Relaxed structures: PuPd

In PuPd, every Pu atom was replaced by Y, Sn or La. Each began in the structure of PuPd, and the atoms and the lattice relaxed within its symmetry.

PuPd (Pnma), spin-polarized, relaxed in PBEsol (our DFT code) (doubtful):
{"group": "Pnma", "cell": {"a": 7.119, "b": 4.274, "c": 5.709}, "sites": [["Pd", "4c", 0.0461, 0.25, 0.643], ["Pu", "4c", 0.1739, 0.25, 0.1314]]}

PuPd (Pnma), spin-polarized, relaxed in rVV10 (our DFT code):
{"group": "Pnma", "cell": {"a": 7.472, "b": 4.37, "c": 5.852}, "sites": [["Pd", "4c", 0.0432, 0.25, 0.6489], ["Pu", "4c", 0.1787, 0.25, 0.1377]]}

PuPd (Pnma), spin-polarized, relaxed in BEEF-vdW (VASP):
{"group": "Pnma", "cell": {"a": 7.504, "b": 4.388, "c": 5.877}, "sites": [["Pd", "4c", 0.0424, 0.25, 0.647], ["Pu", "4c", 0.1788, 0.25, 0.1363]]}

PuPd (Pnma), spin-polarized, relaxed in r2SCAN (VASP):
{"group": "Pnma", "cell": {"a": 7.191, "b": 4.419, "c": 5.816}, "sites": [["Pd", "4c", 0.0438, 0.25, 0.645], ["Pu", "4c", 0.1772, 0.25, 0.1383]]}

YPd (Pnma), relaxed in PBEsol (our DFT code) (doubtful):
{"group": "Pnma", "cell": {"a": 6.859, "b": 4.566, "c": 5.497}, "sites": [["Pd", "4c", 0.0407, 0.25, 0.6516], ["Y", "4c", 0.1825, 0.25, 0.1429]]}

YPd (Pnma), relaxed in rVV10 (our DFT code):
{"group": "Pnma", "cell": {"a": 6.996, "b": 4.651, "c": 5.605}, "sites": [["Pd", "4c", 0.0419, 0.25, 0.6561], ["Y", "4c", 0.1834, 0.25, 0.1452]]}

YPd (Pnma), relaxed in BEEF-vdW (VASP):
{"group": "Pnma", "cell": {"a": 6.967, "b": 4.67, "c": 5.609}, "sites": [["Pd", "4c", 0.0416, 0.25, 0.6557], ["Y", "4c", 0.1833, 0.25, 0.1457]]}

YPd (Pnma), relaxed in r2SCAN (VASP):
{"group": "Pnma", "cell": {"a": 6.977, "b": 4.606, "c": 5.545}, "sites": [["Pd", "4c", 0.0403, 0.25, 0.6522], ["Y", "4c", 0.1839, 0.25, 0.1435]]}

SnPd (Pnma), relaxed in rVV10 (our DFT code):
{"group": "Pnma", "cell": {"a": 6.3, "b": 3.981, "c": 6.556}, "sites": [["Pd", "4c", 0.0095, 0.25, 0.6896], ["Sn", "4c", 0.1925, 0.25, 0.0914]]}

SnPd (Pnma), relaxed in BEEF-vdW (VASP):
{"group": "Pnma", "cell": {"a": 6.305, "b": 3.993, "c": 6.505}, "sites": [["Pd", "4c", 0.0108, 0.25, 0.6871], ["Sn", "4c", 0.1899, 0.25, 0.0931]]}

LaPd (Pnma), relaxed in rVV10 (our DFT code):
{"group": "Pnma", "cell": {"a": 7.521, "b": 4.761, "c": 5.882}, "sites": [["La", "4c", 0.1843, 0.25, 0.1458], ["Pd", "4c", 0.044, 0.25, 0.6569]]}

LaPd (Pnma), relaxed in BEEF-vdW (VASP):
{"group": "Pnma", "cell": {"a": 7.492, "b": 4.794, "c": 5.883}, "sites": [["La", "4c", 0.1854, 0.25, 0.1442], ["Pd", "4c", 0.0429, 0.25, 0.656]]}

LaPd (Pnma), held on the lattice of PuPd, relaxed in PBEsol (our DFT code) (doubtful):
{"group": "Pnma", "cell": {"a": 7.119, "b": 4.275, "c": 5.709}, "sites": [["La", "4c", 0.1783, 0.25, 0.1394], ["Pd", "4c", 0.0478, 0.25, 0.6513]]}

LaPd (Pnma), held on the lattice of PuPd, relaxed in rVV10 (our DFT code):
{"group": "Pnma", "cell": {"a": 7.47, "b": 4.37, "c": 5.853}, "sites": [["La", "4c", 0.181, 0.25, 0.143], ["Pd", "4c", 0.0466, 0.25, 0.656]]}

LaPd (Pnma), held on the lattice of PuPd, relaxed in BEEF-vdW (VASP):
{"group": "Pnma", "cell": {"a": 7.5, "b": 4.389, "c": 5.879}, "sites": [["La", "4c", 0.1808, 0.25, 0.1424], ["Pd", "4c", 0.0461, 0.25, 0.6548]]}

LaPd (Pnma), held on the lattice of PuPd, relaxed in r2SCAN (VASP):
{"group": "Pnma", "cell": {"a": 7.194, "b": 4.418, "c": 5.814}, "sites": [["La", "4c", 0.1821, 0.25, 0.1451], ["Pd", "4c", 0.0456, 0.25, 0.656]]}
